Relaxed structures: SrMgO4

In SrMgO4, every O atom was replaced by S or Se. Each began in the structure of SrMgO4, and the atoms and the lattice relaxed within its symmetry.

SrMgO4 (C2), relaxed in WC (Quantum ESPRESSO):
{"group": "C2", "cell": {"a": 6.562, "b": 3.752, "c": 6.663, "beta": 117.18}, "sites": [["Mg", "2b", 0, 0.3273, 0.5], ["O", "4c", 0.2262, 0.0214, 0.7878], ["O", "4c", 0.2463, 0.7552, 0.6282], ["Sr", "2a", 0, 0.0115, 0]]}

SrMgS4 (I222), relaxed in PBEsol (our DFT code):
{"group": "I222", "cell": {"a": 5.139, "b": 6.578, "c": 7.516}, "sites": [["Mg", "2d", 0, 0.5, 0], ["S", "8k", 0.1434, 0.1152, 0.7139], ["Sr", "2b", 0, 0.5, 0.5]]}

SrMgS4 (I222), relaxed in r2SCAN+D3(BJ)-ATM (our DFT code):
{"group": "I222", "cell": {"a": 5.149, "b": 6.691, "c": 7.577}, "sites": [["Mg", "2c", 0, 0, 0.5], ["S", "8k", 0.1441, 0.388, 0.7879], ["Sr", "2a", 0, 0, 0]]}

SrMgSe4 (I222), relaxed in PBEsol (our DFT code):
{"group": "I222", "cell": {"a": 5.426, "b": 6.96, "c": 7.883}, "sites": [["Mg", "2c", 0, 0, 0.5], ["Se", "8k", 0.1549, 0.3748, 0.7849], ["Sr", "2a", 0, 0, 0]]}

SrMgSe4 (I222), relaxed in WC (Quantum ESPRESSO):
{"group": "I222", "cell": {"a": 5.432, "b": 6.96, "c": 7.885}, "sites": [["Mg", "2d", 0, 0.5, 0], ["Se", "8k", 0.1551, 0.1256, 0.7152], ["Sr", "2b", 0, 0.5, 0.5]]}

SrMgSe4 (I222), relaxed in r2SCAN+D3(BJ)-ATM (our DFT code):
{"group": "I222", "cell": {"a": 5.443, "b": 7.094, "c": 7.936}, "sites": [["Mg", "2d", 0, 0.5, 0], ["Se", "8k", 0.1551, 0.121, 0.713], ["Sr", "2b", 0, 0.5, 0.5]]}
